Relaxed structures: ScNbO4

In ScNbO4, one Sc atom in 4 was replaced by Hf or Pb. All runs used one cell of 24 atoms, in which the atoms and the lattice relaxed.

ScNbO4 (P2/c), relaxed in r2SCAN+rVV10:
{"group": "P2/c", "cell": {"a": 4.816, "b": 5.662, "c": 5.08, "beta": 91.12}, "sites": [["Nb", "2f", 0.5, 0.3152, 0.25], ["O", "4g", 0.2362, 0.1126, 0.092], ["O", "4g", 0.2806, 0.395, 0.5612], ["Sc", "2e", 0, 0.1835, 0.75]]}

Hf substituting for Sc in ScNbO4 (P2/c), 1 in 4, spin-polarized, relaxed in r2SCAN:
24
Lattice="-4.7435 0 -5.0874 4.9389 0 -5.1227 4.8412 -5.6906 -0.0176" pbc="T T T"
Nb 2.592 -3.832 -8.943
Sc 0.146 -1.038 -8.93
O 3.92 -5.088 -8.124
O 3.648 -2.252 -7.945
O 1.476 -3.421 -7.341
O 1.269 -0.624 -7.179
Hf 4.963 -4.651 -6.399
Nb 2.545 -1.795 -6.388
O -1.025 -0.624 -5.583
O 3.803 -0.648 -5.59
O 3.601 -3.465 -5.442
O -1.232 -3.421 -5.422
O 6.279 -2.252 -4.853
O 1.472 -2.261 -4.786
O 6.007 -5.088 -4.674
O 1.248 -5.044 -4.641
Nb 2.494 -3.898 -3.838
Sc 0.098 -1.038 -3.833
O 3.74 -5.044 -3.034
O 3.516 -2.261 -2.889
O 1.387 -3.465 -2.233
O 1.185 -0.648 -2.086
Sc 4.866 -4.633 -1.294
Nb 2.442 -1.795 -1.287

Hf substituting for Sc in ScNbO4 (P2/c), 1 in 4, spin-polarized, relaxed in PBEsol:
24
Lattice="-4.7152 0 -5.0703 4.9202 0 -5.1154 4.8177 -5.6654 -0.0226" pbc="T T T"
Nb 2.588 -3.813 -8.924
Sc 0.166 -1.032 -8.934
O 3.868 -5.039 -8.109
O 3.634 -2.251 -7.956
O 1.491 -3.415 -7.328
O 1.252 -0.62 -7.169
Hf 4.946 -4.638 -6.389
Nb 2.525 -1.801 -6.371
O -0.996 -0.62 -5.563
O 3.795 -0.639 -5.589
O -1.235 -3.415 -5.405
O 3.596 -3.441 -5.439
O 6.257 -2.251 -4.821
O 1.46 -2.246 -4.776
O 6.024 -5.039 -4.668
O 1.222 -5.03 -4.619
Nb 2.486 -3.871 -3.831
Sc 0.09 -1.032 -3.799
O 3.749 -5.03 -3.042
O 3.512 -2.246 -2.886
O 1.375 -3.441 -2.223
O 1.176 -0.639 -2.073
Sc 4.843 -4.638 -1.296
Nb 2.447 -1.801 -1.29

Hf substituting for Sc in ScNbO4 (P2/c), 1 in 4, spin-polarized, relaxed in r2SCAN+rVV10:
24
Lattice="-4.7351 0 -5.0678 4.9393 0 -5.1114 4.8372 -5.6608 -0.0218" pbc="T T T"
Nb 2.597 -3.821 -8.918
Sc 0.159 -1.045 -8.903
O 3.92 -5.072 -8.098
O 3.658 -2.25 -7.914
O 1.474 -3.391 -7.328
O 1.276 -0.609 -7.163
Hf 4.965 -4.614 -6.384
Nb 2.547 -1.778 -6.368
O -1.021 -0.609 -5.56
O 3.803 -0.632 -5.571
O -1.219 -3.391 -5.395
O 3.605 -3.437 -5.419
O 6.272 -2.25 -4.854
O 1.469 -2.257 -4.778
O 6.01 -5.072 -4.67
O 1.251 -5.032 -4.632
Nb 2.495 -3.887 -3.828
Sc 0.096 -1.045 -3.821
O 3.74 -5.032 -3.024
O 3.521 -2.257 -2.878
O 1.385 -3.437 -2.237
O 1.187 -0.632 -2.085
Sc 4.863 -4.601 -1.294
Nb 2.443 -1.778 -1.288

Pb substituting for Sc in ScNbO4 (P2/c), 1 in 4, relaxed in r2SCAN:
24
Lattice="-4.7663 0 -5.1115 5.0086 0 -5.1901 4.8874 -5.7422 -0.0393" pbc="T T T"
Sc 0.173 -1.094 -9.1
Nb 2.656 -3.884 -9.034
O 3.882 -5.156 -8.368
O 3.718 -2.309 -8.036
O 1.593 -3.509 -7.389
O 1.35 -0.718 -7.373
Pb 5.039 -4.637 -6.478
Nb 2.558 -1.813 -6.462
O 3.854 -0.646 -5.726
O -1.29 -3.509 -5.488
O -1.047 -0.718 -5.504
O 3.608 -3.345 -5.384
O 6.36 -2.309 -4.92
O 1.46 -2.229 -4.883
O 1.263 -5.066 -4.683
O 6.196 -5.156 -4.588
Nb 2.535 -3.937 -3.883
Sc 0.13 -1.094 -3.777
O 3.807 -5.066 -3.082
O 3.609 -2.229 -2.883
O 1.461 -3.345 -2.381
O 1.215 -0.646 -2.039
Sc 4.918 -4.676 -1.327
Nb 2.512 -1.813 -1.303

Pb substituting for Sc in ScNbO4 (P2/c), 1 in 4, relaxed in PBEsol:
24
Lattice="-4.7497 0 -5.0897 4.9973 0 -5.1736 4.8735 -5.7214 -0.0419" pbc="T T T"
Sc 0.173 -1.093 -9.074
Nb 2.653 -3.864 -9.001
O 3.876 -5.144 -8.348
O 3.713 -2.304 -8.009
O 1.594 -3.497 -7.356
O 1.346 -0.719 -7.357
Pb 5.028 -4.629 -6.456
Nb 2.554 -1.809 -6.442
O 3.847 -0.635 -5.713
O -1.285 -3.497 -5.473
O -1.037 -0.719 -5.472
O 3.605 -3.323 -5.366
O 6.343 -2.304 -4.904
O 1.46 -2.222 -4.862
O 1.259 -5.049 -4.666
O 6.18 -5.144 -4.565
Nb 2.53 -3.917 -3.87
Sc 0.137 -1.093 -3.755
O 3.8 -5.049 -3.073
O 3.6 -2.222 -2.877
O 1.454 -3.323 -2.373
O 1.212 -0.635 -2.027
Sc 4.904 -4.657 -1.325
Nb 2.505 -1.809 -1.298

Pb substituting for Sc in ScNbO4 (P2/c), 1 in 4, relaxed in r2SCAN+rVV10:
24
Lattice="-4.7557 0 -5.0927 5.0086 0 -5.1813 4.8821 -5.7072 -0.0443" pbc="T T T"
Sc 0.181 -1.097 -9.078
Nb 2.662 -3.869 -9.012
O 3.884 -5.139 -8.341
O 3.726 -2.303 -8.01
O 1.595 -3.481 -7.377
O 1.357 -0.698 -7.361
Pb 5.04 -4.596 -6.466
Nb 2.559 -1.794 -6.448
O 3.854 -0.629 -5.713
O -1.279 -3.481 -5.465
O -1.041 -0.698 -5.482
O 3.618 -3.314 -5.363
O 6.355 -2.303 -4.921
O 1.457 -2.228 -4.881
O 1.265 -5.049 -4.675
O 6.197 -5.139 -4.59
Nb 2.536 -3.92 -3.875
Sc 0.135 -1.097 -3.764
O 3.807 -5.049 -3.075
O 3.615 -2.228 -2.869
O 1.454 -3.314 -2.387
O 1.218 -0.629 -2.037
Sc 4.914 -4.637 -1.329
Nb 2.513 -1.794 -1.301
